Relaxed structures: Al3B2As5

One point defect at a time was put into Al3B2As5: B vacancy; Al vacancy (site 1 of 2). The perfect cell has 50 atoms. Its lattice was held, and the atoms relaxed.

A neutral B vacancy in Al3B2As5 (I-4m2), 50-atom cell, relaxed in r2SCAN:
49
Lattice="-3.7278 -7.4556 0 7.4556 -3.7278 0 1.8639 -5.5917 13.6554" pbc="T T T"
Al 5.592 -5.592 0
As 0.009 -9.32 1.509
As 3.728 -9.32 1.514
As -0.009 -5.591 1.509
As 3.724 -5.592 1.526
As 0.004 -1.863 1.526
Al 3.758 -11.18 3.034
Al 0 -7.456 3.021
Al 3.697 -7.459 3.034
Al -0.004 -3.735 3.024
Al 3.732 -3.721 3.024
As 1.872 -11.182 4.563
As -1.84 -7.455 4.596
As 1.84 -7.456 4.596
As 5.584 -7.457 4.563
As 1.864 -3.728 4.583
B -1.872 -9.319 5.732
B 1.865 -9.32 5.726
B 5.59 -9.319 5.726
B 1.872 -5.593 5.732
B 5.592 -5.592 5.696
As 3.708 -13.003 6.841
As 3.728 -9.32 6.845
As 3.748 -5.636 6.841
As -0.003 -9.484 6.861
As 0.003 -5.427 6.861
B -0.018 -11.255 7.971
B 3.656 -11.174 8.002
B 3.8 -7.465 8.002
B 7.474 -7.384 7.971
As 5.514 -11.184 8.957
As 1.941 -7.455 8.957
As -1.864 -11.183 9.106
As 1.814 -11.187 9.112
As 5.642 -7.452 9.112
Al 5.58 -12.978 10.591
Al 5.573 -9.392 10.588
Al 1.883 -9.247 10.588
Al 1.875 -5.662 10.591
Al 1.864 -13.047 10.664
As 7.452 -9.351 12.101
As 0.004 -9.288 12.101
As 3.728 -9.32 12.141
As 3.745 -13.058 12.152
As -0.017 -13.037 12.152
Al 3.734 -14.944 13.632
Al -0.006 -11.151 13.632
Al 3.725 -11.184 13.652
Al 3.731 -7.455 13.652

A neutral B vacancy in Al3B2As5 (I-4m2), 50-atom cell, relaxed in PBEsol:
49
Lattice="-3.7129 -7.4258 0 7.4258 -3.7129 0 1.8564 -5.5694 13.6548" pbc="T T T"
Al 1.85 -5.568 -0.001
Al 5.569 -5.569 0.004
Al 1.863 -1.858 -0.001
As 0.015 -9.282 1.516
As 3.713 -9.282 1.522
As -0.015 -5.569 1.516
As 3.707 -5.566 1.537
As 0.006 -1.86 1.537
Al 0 -7.426 3.037
Al -0.004 -3.724 3.046
Al 3.717 -3.702 3.046
Al 3.745 -11.137 3.05
Al 3.681 -7.428 3.05
As 1.866 -11.134 4.594
As -1.833 -7.427 4.626
As 1.833 -7.424 4.626
As 5.56 -7.431 4.594
As 1.856 -3.713 4.617
B -1.863 -9.283 5.748
B 1.856 -9.283 5.739
B 5.57 -9.282 5.739
B 1.863 -5.568 5.748
B 5.569 -5.569 5.708
As 3.692 -12.953 6.844
As 3.713 -9.282 6.843
As 3.734 -5.611 6.844
As -0.002 -9.427 6.876
As 0.002 -5.425 6.876
B -0.018 -11.206 7.969
B 3.643 -11.128 7.989
B 3.783 -7.437 7.989
B 7.444 -7.358 7.969
As 5.541 -11.142 8.875
As 1.885 -7.422 8.875
As -1.856 -11.139 9.089
As 1.811 -11.135 9.094
As 5.615 -7.429 9.094
Al 5.558 -12.9 10.569
Al 5.547 -9.383 10.566
Al 1.879 -9.181 10.566
Al 1.868 -5.664 10.569
Al 1.856 -12.995 10.657
As -0.024 -12.985 12.145
As 3.737 -13.005 12.145
As 3.713 -9.282 12.128
As 7.42 -9.319 12.086
As 0.005 -9.245 12.086
Al 3.723 -14.89 13.627
Al -0.01 -11.1 13.627

A neutral Al vacancy (site 1 of 2) in Al3B2As5 (I-4m2), 50-atom cell, spin-polarized, relaxed in r2SCAN:
49
Lattice="-3.7278 -7.4556 0 7.4556 -3.7278 0 1.8639 -5.5917 13.6554" pbc="T T T"
As 0.002 -9.33 1.497
As 3.726 -9.309 1.497
As 0.004 -5.614 1.512
As 3.728 -5.592 1.518
As -0.004 -1.841 1.512
Al 3.728 -11.17 3.01
Al 0 -7.469 3.01
Al 3.715 -7.456 3.016
Al 0 -3.728 2.988
Al 3.74 -3.727 3.016
As -1.864 -7.456 4.547
As 5.601 -7.458 4.545
As 1.854 -3.726 4.545
As 1.869 -11.183 4.567
As 1.859 -7.456 4.567
B -1.882 -9.317 5.68
B 1.864 -9.32 5.695
B 5.61 -9.322 5.68
B 1.861 -5.577 5.7
B 5.594 -5.606 5.7
As 3.717 -13.049 6.849
As -0.041 -9.322 6.809
As 3.768 -9.317 6.809
As 0.011 -5.59 6.849
As 3.728 -5.592 6.836
B 0.007 -11.165 7.973
B 3.722 -11.149 7.972
B 0.005 -7.49 7.972
B 3.721 -7.475 7.973
B 7.456 -7.456 8.008
As -1.847 -11.279 9.141
As 5.592 -11.183 9.125
As 1.868 -10.909 9.082
As 1.86 -7.73 9.082
As 5.575 -7.36 9.141
Al 5.784 -13.084 10.68
Al 1.903 -12.843 10.676
Al 5.4 -9.283 10.68
Al 1.825 -5.796 10.676
As 3.839 -13.015 12.138
As 7.344 -9.352 12.138
As 0.341 -9.324 12.08
As 3.387 -9.316 12.08
As 0 -13.047 12.155
Al 3.728 -14.911 13.63
Al 7.45 -11.253 13.639
Al 0.009 -11.126 13.634
Al 3.733 -11.114 13.639
Al 3.719 -7.513 13.634

A neutral Al vacancy (site 1 of 2) in Al3B2As5 (I-4m2), 50-atom cell, spin-polarized, relaxed in PBEsol (doubtful):
49
Lattice="-3.7129 -7.4258 0 7.4258 -3.7129 0 1.8564 -5.5694 13.6548" pbc="T T T"
As -0.005 -9.296 1.505
As 3.718 -9.268 1.505
As 0.005 -5.588 1.502
As 3.713 -5.569 1.524
As -0.005 -1.838 1.502
Al 3.713 -11.131 3.016
Al 0 -7.434 3.016
Al 3.695 -7.425 3.034
Al 0 -3.713 2.994
Al 3.731 -3.714 3.034
As 1.867 -11.14 4.6
As -1.856 -7.426 4.572
As 1.846 -7.425 4.6
As 5.581 -7.427 4.572
As 1.845 -3.712 4.572
B -1.877 -9.28 5.692
B 1.856 -9.282 5.716
B 5.59 -9.285 5.692
B 1.854 -5.554 5.718
B 5.572 -5.585 5.718
As -0.042 -9.287 6.816
As 3.755 -9.278 6.816
As 3.713 -5.569 6.848
As 3.702 -12.995 6.858
As 0.011 -5.57 6.858
B 0.005 -11.121 7.974
B 3.708 -11.105 7.97
B 0.005 -7.46 7.97
B 3.708 -7.444 7.974
B 7.426 -7.426 8.005
As -1.844 -11.244 9.125
As 5.569 -11.139 9.107
As 1.86 -10.832 9.076
As 1.852 -7.733 9.076
As 5.557 -7.321 9.125
Al 5.763 -13.037 10.672
Al 1.896 -12.767 10.66
Al 5.376 -9.241 10.672
Al 1.817 -5.797 10.66
As 0.399 -9.29 12.006
As 3.313 -9.275 12.006
As 3.828 -12.951 12.142
As 7.311 -9.326 12.142
As 0 -12.995 12.158
Al 3.713 -14.852 13.632
Al 7.412 -11.251 13.618
Al 0.005 -11.048 13.61
Al 3.727 -11.026 13.618
Al 3.708 -7.516 13.61
